Relaxed structures: Bi2O3

Biaxial strain was applied to Bi2O3 in the (0001) plane. Positive strain is tensile. The atoms and the rest of the lattice relaxed, so that the only stress is the imposed one.

Bi2O3 (P31c), relaxed in PBEsol (Quantum ESPRESSO):
{"group": "P31c", "cell": {"a": 7.681, "c": 6.0}, "sites": [["Bi", "2b", "1/3", "2/3", 0.995], ["Bi", "6c", 0.1547, 0.8045, 0.5054], ["O", "6c", 0.0735, 0.5691, 0.2067], ["O", "6c", 0.1206, 0.256, 0.8873]]}

Bi2O3 (P31c), -1.2% biaxial strain in the (0001) plane, relaxed in PBEsol (Quantum ESPRESSO):
{"group": "P31c", "cell": {"a": 7.589, "c": 6.017}, "sites": [["Bi", "2b", "1/3", "2/3", 0.9927], ["Bi", "6c", 0.1592, 0.8058, 0.5046], ["O", "6c", 0.072, 0.5633, 0.2083], ["O", "6c", 0.1221, 0.2577, 0.8872]]}

Bi2O3 (P31c), -1.2% biaxial strain in the (0001) plane, relaxed in r2SCAN (VASP):
{"group": "P31c", "cell": {"a": 7.701, "c": 6.094}, "sites": [["Bi", "2b", "1/3", "2/3", 0.9998], ["Bi", "6c", 0.1489, 0.8028, 0.5055], ["O", "6c", 0.0777, 0.5801, 0.2051], ["O", "6c", 0.118, 0.2521, 0.8872]]}

Bi2O3 (P31c), -2.4% biaxial strain in the (0001) plane, relaxed in PBEsol (Quantum ESPRESSO):
{"group": "P31c", "cell": {"a": 7.497, "c": 6.039}, "sites": [["Bi", "2b", "1/3", "2/3", 0.9907], ["Bi", "6c", 0.1641, 0.8078, 0.5037], ["O", "6c", 0.0706, 0.557, 0.2102], ["O", "6c", 0.1238, 0.2591, 0.8869]]}

Bi2O3 (P31c), -2.4% biaxial strain in the (0001) plane, relaxed in r2SCAN (VASP):
{"group": "P31c", "cell": {"a": 7.607, "c": 6.113}, "sites": [["Bi", "2b", "1/3", "2/3", 0.9975], ["Bi", "6c", 0.1526, 0.8033, 0.5047], ["O", "6c", 0.0761, 0.5753, 0.2065], ["O", "6c", 0.1192, 0.254, 0.8874]]}

Bi2O3 (P31c), -3.6% biaxial strain in the (0001) plane, relaxed in PBEsol (Quantum ESPRESSO):
{"group": "P31c", "cell": {"a": 7.404, "c": 6.06}, "sites": [["Bi", "2b", "1/3", "2/3", 0.9888], ["Bi", "6c", 0.1713, 0.8122, 0.5025], ["O", "6c", 0.0695, 0.5473, 0.2127], ["O", "6c", 0.1266, 0.2603, 0.8863]]}

Bi2O3 (P31c), -3.6% biaxial strain in the (0001) plane, relaxed in r2SCAN (VASP):
{"group": "P31c", "cell": {"a": 7.514, "c": 6.138}, "sites": [["Bi", "2b", "1/3", "2/3", 0.9953], ["Bi", "6c", 0.1563, 0.804, 0.5038], ["O", "6c", 0.0747, 0.5704, 0.208], ["O", "6c", 0.1204, 0.2557, 0.8875]]}

Bi2O3 (P31c), -3.6% biaxial strain in the (0001) plane, other dimensions held, relaxed in PBEsol (Quantum ESPRESSO):
{"group": "P31c", "cell": {"a": 7.404, "c": 6.0}, "sites": [["Bi", "2b", "1/3", "2/3", 0.9872], ["Bi", "6c", 0.1795, 0.8197, 0.5019], ["O", "6c", 0.0693, 0.5352, 0.2132], ["O", "6c", 0.1299, 0.2601, 0.8868]]}
